Hexagonal TiCr2TaC2 from first principles

TiCr2TaC2 was built from TiCr2AlC2 (P63/mmc) by replacing Al by Ta.

How was it computed?
The geometry is from PBEsol (our DFT code, 420 eV cutoff) under symmetry constraints. Values from the hybrid HSE06 (our DFT code), the machine-learned potential PET-OMat-S and the hybrid HSEsol (our DFT code) follow a separate relaxation.

Computing times, on virtual CPUs of a shared AMD EPYC server
Method | k-points | One run
PBEsol (our DFT code) | 12×12×2 | 32 s on 1 CPU
r2SCAN (VASP) | 12×12×2 | not given
HSE06 (our DFT code) | 11×11×2 | 44 s on 6 CPUs
HSEsol (our DFT code) | 11×11×2 | 43 s on 6 CPUs
PET-OMat-S | n/a | under 1 s on 1 CPU
PBEsol+DMFT (w2dynamics) | 18×18×2 | not given
One run is the wall time to compute the 12-atom cell from scratch, at fixed geometry with those k-points, plus any analysis of its bands, orbitals and charges, which differs between methods. DMFT's k-points and times are for primitive cells, which can have fewer atoms, and one run covers its bands and all the iterations of its loop.

A machine-learned potential finds that this structure, once disturbed, distorts and gains at least 41 meV per atom. PBEsol: This metal's shear constants change too much with the k-mesh or smearing to give. The properties listed below are for a state with no moment on Cr. The formation energy's elemental references include diamond-cubic C. HSE06 tends to make a metal's bands too wide and its moments too large, so a GGA is often nearer to measurement. HSEsol tends to make a metal's bands too wide and its moments too large, so a GGA is often nearer to measurement. HSEsol is HSE06's screened hybrid on PBEsol in place of PBE. The density of states is a broadened average over interpolated bands, and can be 20% or more from the value at the Fermi level itself. A review of the runs doubts the formation energy from HSE06 (our DFT code), HSEsol (our DFT code) and r2SCAN (VASP), as a missing or small moment may come from starting with too little spin, or none.

Where are the atoms?
data_TiCr2TaC2
_symmetry_space_group_name_H-M 'P63/mmc'
_symmetry_Int_Tables_number 194
_cell_length_a 2.883
_cell_length_b 2.883
_cell_length_c 18.465
_cell_angle_alpha 90
_cell_angle_beta 90
_cell_angle_gamma 120
loop_
_atom_site_label
_atom_site_fract_x
_atom_site_fract_y
_atom_site_fract_z
C1 0.6667 0.3333 0.072
Ta1 0 0 0.25
Ti1 0 0 0
Cr1 0.3333 0.6667 0.1253

What is known of its stability?
At 0 K, PBEsol finds it unstable against strain.

What does the calculation predict?
Property | Method and value
Formation energy (eV/atom) | PBEsol gives −0.323, HSE06 gives 0.050, PET-OMat-S gives −0.285
Volume per atom (Å³) | PBEsol gives 11.08, HSE06 gives 11.08, PET-OMat-S gives 11.48, HSEsol gives 10.86
Density of states within 0.4 eV of E_F (states/eV per atom) | PBEsol gives 0.81, HSE06 gives 0.55, HSEsol gives 0.54

It has no band gap in PBEsol, and the states at the Fermi level are mainly Cr d. It has none in HSE06 or HSEsol either. Dynamical mean-field theory (PBEsol+DMFT in w2dynamics; U = 4.5 eV and J = 0.7 eV on Cr d; U = 3.7 eV and J = 0.57 eV on Ti d) describes the paramagnet at 600 K. Such results depend on U and J. The paramagnet is a Fermi liquid. It has a mass enhancement of 1.3 and no large unscreened d moment.